Relaxed structures: Zr8N2O3

In Zr8N2O3, one Zr atom in 16 (next to 1 N and 3 O) was replaced by Hf or Bi. All runs used one cell of 26 atoms, in which the atoms and the lattice relaxed.

Zr8N2O3 (C2/m), relaxed in PBEsol (our DFT code):
{"group": "C2/m", "cell": {"a": 10.421, "b": 6.439, "c": 5.604, "beta": 90.12}, "sites": [["N", "4i", 0.243, 0.5, 0.9969], ["O", "2a", 0, 0, 0], ["O", "4h", 0, 0.2473, 0.5], ["Zr", "4i", 0.1276, 0.5, 0.3301], ["Zr", "4i", 0.1283, 0, 0.3228], ["Zr", "8j", 0.1281, 0.2479, 0.8405]]}

Zr8N2O3 (C2/m), relaxed in SOGGA (VASP):
{"group": "C2/m", "cell": {"a": 10.4, "b": 6.433, "c": 5.591, "beta": 90.02}, "sites": [["N", "4i", 0.2431, 0.5, 0.997], ["O", "2a", 0, 0, 0], ["O", "4h", 0, 0.2476, 0.5], ["Zr", "4i", 0.1275, 0.5, 0.3307], ["Zr", "4i", 0.1278, 0, 0.3229], ["Zr", "8j", 0.1281, 0.2479, 0.8406]]}

Zr8N2O3 (C2/m), relaxed in HSE06 (our DFT code):
{"group": "C2/m", "cell": {"a": 10.459, "b": 6.457, "c": 5.65, "beta": 90.37}, "sites": [["N", "4i", 0.2429, 0.5, 0.9973], ["O", "2a", 0, 0, 0], ["O", "4h", 0, 0.2455, 0.5], ["Zr", "4i", 0.1304, 0.5, 0.33], ["Zr", "4i", 0.1312, 0, 0.3242], ["Zr", "8j", 0.1289, 0.2476, 0.8423]]}

Hf substituting for Zr (next to 1 N and 3 O) in Zr8N2O3 (C2/m), 1 in 16, relaxed in r2SCAN (our DFT code):
26
Lattice="0 -6.4861 0 -5.223 3.2431 -5.6554 5.2801 3.2431 -5.6573" pbc="T T T"
O 0.064 0 -11.267
Hf 1.441 0 -9.485
Zr 1.408 3.243 -9.449
O 0.054 -1.552 -8.504
O 0.054 1.552 -8.504
Zr -1.34 0 -7.488
Zr -1.313 3.243 -7.518
Zr -3.875 -1.633 -6.551
Zr 1.381 -1.607 -6.557
Zr -3.875 1.633 -6.551
Zr 1.381 1.607 -6.557
N -2.676 0 -5.677
O 0.029 0 -5.654
N 2.578 3.243 -5.679
N -2.532 -3.243 -5.638
N 2.729 0 -5.637
Zr -1.331 -1.609 -4.757
Zr 3.924 -1.631 -4.758
Zr -1.331 1.609 -4.757
Zr 3.924 1.631 -4.758
Zr 1.378 -3.243 -3.794
Zr 1.39 0 -3.823
O 0.01 -1.595 -2.834
O 0.01 1.595 -2.834
Zr -1.359 -3.243 -1.87
Zr -1.353 0 -1.822

Hf substituting for Zr (next to 1 N and 3 O) in Zr8N2O3 (C2/m), 1 in 16, relaxed in PBEsol (our DFT code):
26
Lattice="0 -6.4376 0 -5.1917 3.2188 -5.6072 5.2264 3.2188 -5.5887" pbc="T T T"
O 0.041 0 -11.157
Hf 1.388 0 -9.387
Zr 1.36 3.219 -9.345
O 0.035 -1.563 -8.414
O 0.035 1.563 -8.414
Zr -1.317 0 -7.407
Zr -1.299 3.219 -7.448
Zr -3.859 -1.622 -6.496
Zr 1.354 -1.594 -6.491
Zr -3.859 1.622 -6.496
Zr 1.354 1.594 -6.491
N -2.523 -3.219 -5.588
N -2.662 0 -5.623
O 0.017 0 -5.596
N 2.693 0 -5.574
N 2.549 3.219 -5.615
Zr -1.326 -1.596 -4.706
Zr 3.885 -1.619 -4.696
Zr -1.326 1.596 -4.706
Zr 3.885 1.619 -4.696
Zr 1.345 0 -3.786
Zr 1.343 -3.219 -3.748
O 0.005 -1.599 -2.804
O 0.005 1.599 -2.804
Zr -1.336 -3.219 -1.858
Zr -1.319 0 -1.8

Hf substituting for Zr (next to 1 N and 3 O) in Zr8N2O3 (C2/m), 1 in 16, relaxed in SOGGA (VASP):
26
Lattice="0 -6.4271 0 -5.1833 3.2136 -5.5964 5.2134 3.2136 -5.5737" pbc="T T T"
O 0.038 0 -11.123
Hf 1.372 0 -9.367
Zr 1.35 3.214 -9.32
O 0.036 -1.556 -8.399
O 0.036 1.556 -8.399
Zr -1.314 0 -7.391
Zr -1.294 3.214 -7.432
Zr -3.854 -1.618 -6.483
Zr 1.349 -1.591 -6.477
Zr -3.854 1.618 -6.483
Zr 1.349 1.591 -6.477
N -2.525 -3.214 -5.575
N -2.657 0 -5.609
O 0.014 0 -5.582
N 2.683 0 -5.562
N 2.544 3.214 -5.601
Zr -1.327 -1.594 -4.694
Zr 3.874 -1.616 -4.683
Zr -1.327 1.594 -4.694
Zr 3.874 1.616 -4.683
Zr 1.335 0 -3.776
Zr 1.336 -3.214 -3.739
O 0.004 -1.599 -2.798
O 0.004 1.599 -2.798
Zr -1.329 -3.214 -1.854
Zr -1.311 0 -1.795

Hf substituting for Zr (next to 1 N and 3 O) in Zr8N2O3 (C2/m), 1 in 16, relaxed in HSE06 (our DFT code):
26
Lattice="0 -6.4521 0 -5.1917 3.2261 -5.6417 5.2617 3.2261 -5.6559" pbc="T T T"
O 0.075 0 -11.262
Hf 1.45 0 -9.469
Zr 1.424 3.226 -9.438
O 0.061 -1.556 -8.49
O 0.061 1.556 -8.49
Zr -1.329 0 -7.477
Zr -1.312 3.226 -7.508
Zr -3.843 -1.627 -6.534
Zr 1.386 -1.595 -6.544
Zr -3.843 1.627 -6.534
Zr 1.386 1.595 -6.544
N -2.655 0 -5.663
N 2.573 3.226 -5.671
N -2.511 -3.226 -5.634
O 0.035 0 -5.645
N 2.721 0 -5.636
Zr -1.322 -1.599 -4.753
Zr 3.906 -1.625 -4.76
Zr -1.322 1.599 -4.753
Zr 3.906 1.625 -4.76
Zr 1.387 -3.226 -3.789
Zr 1.394 0 -3.818
O 0.014 -1.589 -2.83
O 0.014 1.589 -2.83
Zr -1.36 -3.226 -1.867
Zr -1.354 0 -1.821

Bi substituting for Zr (next to 1 N and 3 O) in Zr8N2O3 (C2/m), 1 in 16, relaxed in r2SCAN (our DFT code):
26
Lattice="0 -6.4763 0 -5.1965 3.2381 -5.7062 5.3699 3.2381 -5.8172" pbc="T T T"
Zr 1.446 3.238 -9.593
Bi 1.805 0 -9.398
O 0.007 1.839 -8.526
O 0.007 4.637 -8.526
Zr -1.348 3.238 -7.709
Zr -1.247 0 -7.649
Zr 1.452 -1.617 -6.662
Zr 1.452 1.617 -6.662
Zr -3.84 -1.653 -6.619
Zr -3.84 1.653 -6.619
N -2.376 3.238 -5.869
N 2.643 -3.238 -5.78
O 0.069 0 -5.798
N 2.807 0 -5.787
N -2.662 0 -5.711
Zr 4.032 -1.665 -4.91
Zr -1.268 -1.608 -4.867
Zr -1.268 1.608 -4.867
Zr 4.032 1.665 -4.91
Zr 1.441 0 -3.936
Zr 1.44 -3.238 -3.85
O 0.062 -1.587 -2.877
O 0.062 1.587 -2.877
Zr -1.428 0 -1.923
Zr -1.258 -3.238 -1.83
O -0.054 0 -0.289

Bi substituting for Zr (next to 1 N and 3 O) in Zr8N2O3 (C2/m), 1 in 16, relaxed in PBEsol (our DFT code):
26
Lattice="0 -6.4233 0 -5.1577 3.2117 -5.6513 5.3219 3.2117 -5.754" pbc="T T T"
Zr 1.42 3.212 -9.506
Bi 1.783 0 -9.301
O -0.005 1.808 -8.46
O -0.005 4.615 -8.46
Zr -1.228 0 -7.561
Zr -1.335 3.212 -7.636
Zr -3.818 -1.641 -6.551
Zr 1.426 -1.6 -6.6
Zr -3.818 1.641 -6.551
Zr 1.426 1.6 -6.6
N -2.365 3.212 -5.807
N 2.611 -3.212 -5.723
N -2.635 0 -5.664
O 0.068 0 -5.734
N 2.782 0 -5.722
Zr 3.998 -1.655 -4.854
Zr 3.998 1.655 -4.854
Zr -1.257 -1.595 -4.81
Zr -1.257 1.595 -4.81
Zr 1.406 0 -3.896
Zr 1.418 -3.212 -3.797
O 0.064 -1.58 -2.848
O 0.064 1.58 -2.848
Zr -1.401 0 -1.908
Zr -1.229 -3.212 -1.814
O -0.059 0 -0.251

Bi substituting for Zr (next to 1 N and 3 O) in Zr8N2O3 (C2/m), 1 in 16, relaxed in SOGGA (VASP):
26
Lattice="0 -6.4154 0 -5.1453 3.2077 -5.6416 5.3057 3.2077 -5.7411" pbc="T T T"
Zr 1.416 3.208 -9.488
Bi 1.75 0 -9.296
O 0.003 1.807 -8.435
O 0.003 4.608 -8.435
Zr -1.331 3.208 -7.616
Zr -1.22 0 -7.546
Zr 1.422 -1.599 -6.585
Zr 1.422 1.599 -6.585
Zr -3.81 -1.637 -6.543
Zr -3.81 1.637 -6.543
N -2.37 3.208 -5.79
N 2.608 -3.208 -5.707
N -2.627 0 -5.656
O 0.068 0 -5.719
N 2.773 0 -5.709
Zr 3.991 -1.653 -4.843
Zr -1.257 -1.593 -4.799
Zr -1.257 1.593 -4.799
Zr 3.991 1.653 -4.843
Zr 1.399 0 -3.888
Zr 1.411 -3.208 -3.789
O 0.061 -1.58 -2.844
O 0.061 1.58 -2.844
Zr -1.395 0 -1.908
Zr -1.237 -3.208 -1.82
O -0.059 0 -0.253

Bi substituting for Zr (next to 1 N and 3 O) in Zr8N2O3 (C2/m), 1 in 16, relaxed in HSE06 (our DFT code):
26
Lattice="0 -6.4497 0 -5.1713 3.2249 -5.6898 5.3422 3.2249 -5.799" pbc="T T T"
Zr 1.438 3.225 -9.557
Bi 1.794 0 -9.378
O 0.009 1.836 -8.499
O 0.009 4.614 -8.499
Zr -1.343 3.225 -7.683
Zr -1.24 0 -7.626
Zr -3.815 -1.65 -6.598
Zr 1.449 -1.609 -6.641
Zr -3.815 1.65 -6.598
Zr 1.449 1.609 -6.641
N -2.365 3.225 -5.852
N 2.632 -3.225 -5.76
O 0.068 0 -5.786
N 2.791 0 -5.775
N -2.648 0 -5.688
Zr 4.003 -1.657 -4.898
Zr -1.265 -1.597 -4.853
Zr -1.265 1.597 -4.853
Zr 4.003 1.657 -4.898
Zr 1.431 0 -3.925
Zr 1.435 -3.225 -3.846
O 0.059 -1.59 -2.865
O 0.059 1.59 -2.865
Zr -1.422 0 -1.912
Zr -1.261 -3.225 -1.824
O -0.051 0 -0.29
